BaSrBi2O2Se3 (Cm)

This crystal was built from Sr2Bi2O2Se3 (P21/c) by replacing 50% of the Sr by Ba in an ordered pattern.

Our DFT code relaxed the cell in HSE06, with our DFT code's soft PAW datasets, plane waves to 420 eV, Gaussian smearing of 0.02 eV, and energies, forces and stresses corrected to twice the k-points along each axis by r2SCAN's change. A copy was also relaxed with r2SCAN (our DFT code) and the machine-learned potential SevenNet-l3i5.

Computing times, on virtual CPUs of a shared AMD EPYC server
Method | k-points | One run
HSE06 (our DFT code) | 4×4×4 | 2.4 min on 2 CPUs
r2SCAN (our DFT code) | 7×7×7 | 2.8 min on 2 CPUs
rSCAN (VASP) | 7×7×7 | not given
DD-r2SCANH (our DFT code) | 4×4×4 | 99 s on 4 CPUs
SevenNet-l3i5 | n/a | under 1 s on 1 CPU
One run is the wall time to compute the 9-atom cell from scratch, at fixed geometry with those k-points, plus any analysis of its bands, orbitals and charges, which differs between methods. One run of DD-r2SCANH (our DFT code) leaves out the run for its permittivity. Semilocal runs correct the energies, forces and stresses of HSE06 (our DFT code) for a coarse k-mesh, and a single run's time leaves them out.

Spin-orbit coupling is left out of the properties listed below, though the crystal holds Bi. The HSE06 k-mesh is coarse, which can put its gap about 0.05 eV off.

The crystal is monoclinic (Cm). Its primitive cell in fractional coordinates:
a, b, c = 4.146, 7.248, 8.497 Å; α, β, γ = 76.21°, 104.12°, 106.62°
O 0.6902 0.0306 0.3498
O 0.3164 0.9801 0.6526
Se 0.0011 0.0082 0.9941
Se 0.3639 0.4457 0.282
Se 0.6374 0.5502 0.7246
Ba 0.0982 0.8022 0.3942
Sr 0.8898 0.1767 0.6029
Bi 0.6902 0.2426 0.1377
Bi 0.3129 0.7637 0.8621

Ba has 3 O at 2.60 to 2.65 and 1 Se at 3.35 Å; Sr has 3 O at 2.48 and 1 Se at 3.22 Å; Bi has 1 O at 2.07 and 4 Se at 2.88 to 3.01 Å.

At 0 K, HSE06 finds no imaginary vibration at the zone centre. Its HSE06 energy of mixing from Sr2Bi2O2Se3 and Ba2Bi2O2Se3 in the C2/m structure is +4 meV/atom.

Property | HSE06 | r2SCAN | SevenNet-l3i5
Band gap (eV) | 1.87 | 1.64 | n/a
Formation energy (eV/atom) | −1.578 | −1.695 | −1.509
Volume per atom (Å³) | 25.93 | 25.93 | 26.44
Bulk modulus (GPa) | n/a | n/a | 31
Shear modulus (GPa) | n/a | n/a | 15
Debye temperature from elasticity (K) | n/a | n/a | 173